Relaxed structures: Ag5SbS4

Biaxial strain was applied to Ag5SbS4 in the (010) plane. Positive strain is tensile. The atoms and the rest of the lattice relaxed, so that the only stress is the imposed one.

Ag5SbS4 (Cmc21), relaxed in PBEsol (VASP):
{"group": "Cmc2_1", "cell": {"a": 7.689, "b": 12.134, "c": 8.56}, "sites": [["Ag", "4a", 0, 0.1443, 0.83], ["Ag", "8b", 0.183, 0.3748, 0.9862], ["Ag", "8b", 0.1943, 0.0577, 0.172], ["S", "4a", 0, 0.0295, 0.4753], ["S", "4a", 0, 0.4854, 0.7978], ["S", "8b", 0.2338, 0.2637, 0.2253], ["Sb", "4a", 0, 0.3235, 0.4042]]}

Ag5SbS4 (Cmc21), -2% biaxial strain in the (010) plane, relaxed in PBEsol (VASP):
{"group": "Cmc2_1", "cell": {"a": 7.535, "b": 12.438, "c": 8.389}, "sites": [["Ag", "4a", 0, 0.1619, 0.8707], ["Ag", "8b", 0.1874, 0.3769, 0.9862], ["Ag", "8b", 0.1941, 0.067, 0.1582], ["S", "4a", 0, 0.0275, 0.4604], ["S", "4a", 0, 0.4858, 0.792], ["S", "8b", 0.2359, 0.2652, 0.2275], ["Sb", "4a", 0, 0.3297, 0.4076]]}

Ag5SbS4 (Cmc21), -1% biaxial strain in the (010) plane, relaxed in PBEsol (VASP):
{"group": "Cmc2_1", "cell": {"a": 7.612, "b": 12.281, "c": 8.475}, "sites": [["Ag", "4a", 0, 0.1539, 0.854], ["Ag", "8b", 0.185, 0.3758, 0.986], ["Ag", "8b", 0.1934, 0.0638, 0.1631], ["S", "4a", 0, 0.0299, 0.4682], ["S", "4a", 0, 0.4849, 0.7939], ["S", "8b", 0.2348, 0.2651, 0.227], ["Sb", "4a", 0, 0.3277, 0.4061]]}

Ag5SbS4 (Cmc21), +1% biaxial strain in the (010) plane, relaxed in PBEsol (VASP):
{"group": "Cmc2_1", "cell": {"a": 7.766, "b": 11.989, "c": 8.646}, "sites": [["Ag", "4a", 0, 0.1433, 0.8256], ["Ag", "8b", 0.1818, 0.3748, 0.986], ["Ag", "8b", 0.1934, 0.0557, 0.175], ["S", "4a", 0, 0.0294, 0.478], ["S", "4a", 0, 0.4845, 0.7987], ["S", "8b", 0.2334, 0.2641, 0.2242], ["Sb", "4a", 0, 0.3216, 0.4017]]}

Ag5SbS4 (Cmc21), +2% biaxial strain in the (010) plane, relaxed in PBEsol (VASP):
{"group": "Cmc2_1", "cell": {"a": 7.843, "b": 11.853, "c": 8.732}, "sites": [["Ag", "4a", 0, 0.1431, 0.8237], ["Ag", "8b", 0.1807, 0.3751, 0.9858], ["Ag", "8b", 0.1922, 0.0547, 0.177], ["S", "4a", 0, 0.0296, 0.4802], ["S", "4a", 0, 0.483, 0.799], ["S", "8b", 0.2329, 0.265, 0.2233], ["Sb", "4a", 0, 0.3204, 0.3993]]}

Ag5SbS4 (Cmc21), +2% biaxial strain in the (010) plane, other dimensions held, relaxed in PBEsol (VASP):
{"group": "Cmc2_1", "cell": {"a": 7.843, "b": 12.133, "c": 8.732}, "sites": [["Ag", "4a", 0, 0.1394, 0.8191], ["Ag", "8b", 0.1826, 0.3803, 0.9883], ["Ag", "8b", 0.1928, 0.0594, 0.1791], ["S", "4a", 0, 0.025, 0.4838], ["S", "4a", 0, 0.4837, 0.8002], ["S", "8b", 0.2344, 0.2665, 0.221], ["Sb", "4a", 0, 0.3217, 0.3946]]}
